Cubic LiIn2Ge from first principles

LiIn2Ge was built from LiPd2Ge (Fm-3m) by replacing Pd by In.

How was it computed?
Our DFT code relaxed the cell in r2SCAN, with our DFT code's soft PAW datasets, plane waves to 500 eV, Gaussian smearing of 0.1 eV. A copy was also relaxed with PBEsol (our DFT code) and the machine-learned potential PET-MAD-S 1.6.

Computing times, on virtual CPUs of a shared Intel Xeon (Granite Rapids) server
Method | k-points | One run
r2SCAN (our DFT code) | 11×11×11 | 27 s on 1 CPU
r2SCAN (VASP) | 11×11×11 | not given
PBEsol (our DFT code) | 11×11×11 | 15 s on 1 CPU
SCAN (GPAW) | 11×11×11 | not given
PET-MAD-S 1.6 | n/a | under 1 s on 1 CPU
One run is the wall time to compute the 4-atom cell from scratch, at fixed geometry with those k-points, plus any analysis of its bands, orbitals and charges, which differs between methods.

A machine-learned potential finds that this structure, once disturbed, distorts and gains at least 27 meV per atom. The density of states is a broadened average over interpolated bands, and can be 20% or more from the value at the Fermi level itself. The Fermi velocity is from interpolated bands, which at times puts it 10 to 20% too low.

Where are the atoms?
The crystal is cubic (Fm-3m). Its primitive cell in fractional coordinates:
a, b, c = 4.988, 4.988, 4.988 Å; α, β, γ = 60°, 60°, 60°
Li 0.5 0.5 0.5
Ge 0 0 0
In 0.25 0.25 0.25
In 0.75 0.75 0.75

What is known of its stability?
At 0 K, PBEsol finds it unstable against strain.

What does the calculation predict?
Property | r2SCAN | PBEsol | PET-MAD-S 1.6
Formation energy (eV/atom) | 0.011 | −0.044 | −0.002
Volume per atom (Å³) | 21.94 | 21.39 | 21.80
Density of states at E_F (states/eV per atom) | 0.51 | 0.53 | n/a
Highest phonon at Γ (cm⁻¹) | n/a | 215 | 212
Mean Fermi velocity (10⁵ m/s) | 6.8 | 6.5 | n/a

It has no band gap in r2SCAN.